Monoclinic MgZn3S2TeSe from first principles

MgZn3S2TeSe was built from MgZn3S2Te2 (Pm; itself made from ZnS by substitution) by replacing 50% of the Te by Se in an ordered pattern.

VASP relaxed the cell in PBEsol, with PBE PAW potentials (Mg, S, Zn, Se, Te), a 450 eV cutoff, Gaussian smearing of 0.02 eV. That geometry also served for G0W0@r2SCAN (VASP). A copy was also relaxed with the machine-learned potential SevenNet-0.

Computing times, on virtual CPUs of a shared Intel Xeon server
Method | k-points | One run
PBEsol (VASP) | 4×7×4 | not given
r2SCAN (GPAW) | 4×7×4 | 11 min on 8 CPUs
TASK (GPAW) | 4×7×4 | 8.7 min on 4 CPUs
RS-DDH (VASP) | 2×4×2 | not given
HSE06 (VASP) | 3×4×3 | not given
G0W0@r2SCAN (VASP) | 2×4×2 | not given
evGW0@r2SCAN (VASP) | 2×3×2 | not given
SevenNet-0 | n/a | under 1 s on 1 CPU
One run is the wall time to compute the 8-atom cell from scratch, at fixed geometry with those k-points, plus any analysis of its bands, orbitals and charges, which differs between methods. One run of RS-DDH (VASP) leaves out the run for its permittivity. Semilocal runs correct the energies, forces and stresses of HSE06 (VASP) for a coarse k-mesh, and a single run's time leaves them out.

The G0W0@r2SCAN gap is rough, as its basis and k-mesh aren't fully converged. Spin-orbit coupling is left out of the properties listed below, though the crystal holds Te. The formation energy's elemental references include the S8 molecule.

The crystal is monoclinic (Pm). Its primitive cell in fractional coordinates:
a, b, c = 6.473, 4.006, 7.049 Å; α, β, γ = 90°, 90.18°, 90°
Mg 0.4512 0 0.3478
S 0.3807 0 0.689
S 0.8812 0.5 0.8263
Zn 0.9982 0.5 0.1377
Zn 0.0181 0 0.6934
Zn 0.5179 0.5 0.8223
Se 0.373 0.5 0.1413
Te 0.8798 0 0.3422

Method | Band gap (eV) | Formation energy (eV/atom) | Volume per atom (Å³) | Bulk modulus (GPa)
PBEsol | 1.10 | −0.757 | 22.85 | 60
G0W0@r2SCAN | 2.54 | n/a | n/a | n/a
SevenNet-0 | n/a | −0.790 | 23.99 | 53

In PBEsol the gap is direct; the valence edge is mainly Te p; the conduction edge is mainly Zn s and S s. The self-consistent evGW0@r2SCAN in the program VASP gives a band gap of 2.71 eV.

At 0 K, PBEsol finds no imaginary vibration at the zone centre. Its PBEsol energy of mixing from MgZn3S2Te2 and MgZn3S2Se2 in the Pm structure is −12 meV/atom.